Crystal record: RbLiHgF6 (P312)

The starting structure is a calculated one from the Alexandria database (agm005071568).

Our DFT code relaxed the cell in r2SCAN, with our DFT code's soft PAW datasets, plane waves to 500 eV, Gaussian smearing of 0.1 eV. A copy was also relaxed with the hybrid HSE06 (our DFT code), the machine-learned potential PET-MAD-S 1.6 and the hybrid HSE03 (our DFT code).

Computing times, on virtual CPUs of a shared AMD EPYC server
Method | k-points | One run
r2SCAN (our DFT code) | 7×7×5 | 51 s on 1 CPU
MS2 (VASP) | 7×7×5 | not given
TASK (VASP) | 7×7×5 | not given
HSE06 (our DFT code) | 7×7×5 | 81 s on 4 CPUs
HSE03 (our DFT code) | 7×7×5 | 77 s on 4 CPUs
PET-MAD-S 1.6 | n/a | under 1 s on 1 CPU
One run is the wall time to compute the 9-atom cell from scratch, at fixed geometry with those k-points, plus any analysis of its bands, orbitals and charges, which differs between methods.

HSE06 tends to make a metal's bands too wide and its moments too large, so a GGA is often nearer to measurement. HSE03 tends to make a metal's bands too wide and its moments too large, so a GGA is often nearer to measurement. HSE03 is the screened hybrid HSE with about the range that was first printed for it, which is shorter than HSE06's. The density of states is a broadened average over interpolated bands, and can be 20% or more from the value at the Fermi level itself.

The crystal is trigonal, P312 (No. 149), with a = 5.392 Å, c = 6.174 Å. Its sites are Li 1d (1/3, 2/3, 1/2); F 6l (0.0090, 0.6285, 0.313); Rb 1a (0, 0, 0); Hg 1f (2/3, 1/3, 1/2).

Formation energy (eV/atom): r2SCAN gives −1.910, HSE06 gives −1.685, PET-MAD-S 1.6 gives −1.961
Volume per atom (Å³): r2SCAN gives 17.27, HSE06 gives 17.70, PET-MAD-S 1.6 gives 17.37, HSE03 gives 17.73
Bulk modulus (GPa): PET-MAD-S 1.6 gives 27
Density of states at E_F (states/eV per atom): r2SCAN gives 1.11, HSE06 gives 0.92, HSE03 gives 1.03
Shear modulus (GPa): PET-MAD-S 1.6 gives 10
Debye temperature from elasticity (K): PET-MAD-S 1.6 gives 193
Highest phonon at Γ (cm⁻¹): r2SCAN gives 463, HSE06 gives 467, PET-MAD-S 1.6 gives 466, HSE03 gives 465

It has no band gap in r2SCAN, and the states at the Fermi level are mainly F p and Hg d. It has none in HSE06 or HSE03 either.

At 0 K, r2SCAN finds it unstable, with imaginary vibration at the zone centre (down to 158i cm⁻¹), though local-orbital vdW-DF-C09 in the program SIESTA finds no imaginary vibration at the zone centre.